Relaxed structures: NbSn2S6

The amount of In in NbSn2S6 was varied, by putting it in place of one Sn atom in cells of 36 and 18 atoms. In each cell the atoms and the lattice relaxed.

NbSn2S6 (P-3m1), relaxed in vdW-DF-cx (SIESTA):
{"group": "P-3m1", "cell": {"a": 3.589, "c": 17.396}, "sites": [["Nb", "1b", 0, 0, 0.5], ["S", "2d", "1/3", "2/3", 0.2603], ["S", "2d", "1/3", "2/3", 0.5831], ["S", "2d", "1/3", "2/3", 0.9168], ["Sn", "2c", 0, 0, 0.1718]]}

In substituting for Sn in NbSn2S6 (P-3m1), 12.5% In, relaxed in PBE+D3(BJ) (VASP):
{"group": "P3m1", "cell": {"a": 7.116, "c": 17.191}, "sites": [["In", "1a", 0, 0, 0.8283], ["Nb", "1a", 0, 0, 0.5015], ["Nb", "3d", 0.5004, 0.0009, 0.5011], ["S", "1b", "1/3", "2/3", 0.0833], ["S", "1b", "1/3", "2/3", 0.417], ["S", "1b", "1/3", "2/3", 0.7386], ["S", "1c", "2/3", "1/3", 0.2595], ["S", "1c", "2/3", "1/3", 0.5851], ["S", "1c", "2/3", "1/3", 0.9163], ["S", "3d", 0.1666, 0.3332, 0.2596], ["S", "3d", 0.1667, 0.3334, 0.5854], ["S", "3d", 0.1697, 0.3395, 0.9161], ["S", "3d", 0.3331, 0.1665, 0.4168], ["S", "3d", 0.3332, 0.1666, 0.0831], ["S", "3d", 0.3382, 0.1691, 0.739], ["Sn", "1a", 0, 0, 0.1709], ["Sn", "3d", 0, 0.5, 0.8278], ["Sn", "3d", 0.0002, 0.5001, 0.1709]]}

In substituting for Sn in NbSn2S6 (P-3m1), 12.5% In, relaxed in vdW-DF-cx (SIESTA):
{"group": "P3m1", "cell": {"a": 7.176, "c": 17.291}, "sites": [["In", "1a", 0, 0, 0.8289], ["Nb", "1a", 0, 0, 0.5014], ["Nb", "3d", 0.5005, 0.001, 0.501], ["S", "1b", "1/3", "2/3", 0.0819], ["S", "1b", "1/3", "2/3", 0.4175], ["S", "1b", "1/3", "2/3", 0.7384], ["S", "1c", "2/3", "1/3", 0.2598], ["S", "1c", "2/3", "1/3", 0.5844], ["S", "1c", "2/3", "1/3", 0.9178], ["S", "3d", 0.1666, 0.3331, 0.26], ["S", "3d", 0.1667, 0.3334, 0.5846], ["S", "3d", 0.1692, 0.3383, 0.9176], ["S", "3d", 0.3331, 0.1665, 0.4173], ["S", "3d", 0.3332, 0.1666, 0.0817], ["S", "3d", 0.3374, 0.1687, 0.7389], ["Sn", "1a", 0, 0, 0.1704], ["Sn", "3d", 0, 0.5, 0.8285], ["Sn", "3d", 0.0002, 0.5001, 0.1704]]}

In substituting for Sn in NbSn2S6 (P-3m1), 25% In, relaxed in PBE+D3(BJ) (VASP):
18
Lattice="3.5474 0 0 -1.7737 3.0722 0 0 0 34.582" pbc="T T T"
S 1.774 1.024 1.462
Sn 0 0 2.982
S 0 2.048 4.502
S 1.774 1.024 7.228
Nb 0 0 8.686
S 0 2.048 10.133
S 1.774 1.024 12.709
In 0 0 14.297
S 0 2.048 15.878
S 1.774 1.024 18.735
Sn 0 0 20.245
S 0 2.048 21.778
S 1.774 1.024 24.466
Nb 0 0 25.918
S 0 2.048 27.373
S 1.774 1.024 30.095
Sn 0 0 31.615
S 0 2.048 33.135

In substituting for Sn in NbSn2S6 (P-3m1), 25% In, relaxed in vdW-DF-cx (SIESTA):
18
Lattice="3.5783 0 0 -1.7891 3.0989 0 0 0 34.724" pbc="T T T"
S 1.789 1.033 1.456
Sn 0 0 2.999
S 0 2.066 4.542
S 1.789 1.033 7.275
Nb 0 0 8.73
S 0 2.066 10.175
S 1.789 1.033 12.773
In 0 0 14.379
S 0 2.066 15.972
S 1.789 1.033 18.766
Sn 0 0 20.301
S 0 2.066 21.857
S 1.789 1.033 24.573
Nb 0 0 26.021
S 0 2.066 27.473
S 1.789 1.033 30.198
Sn 0 0 31.742
S 0 2.066 33.285
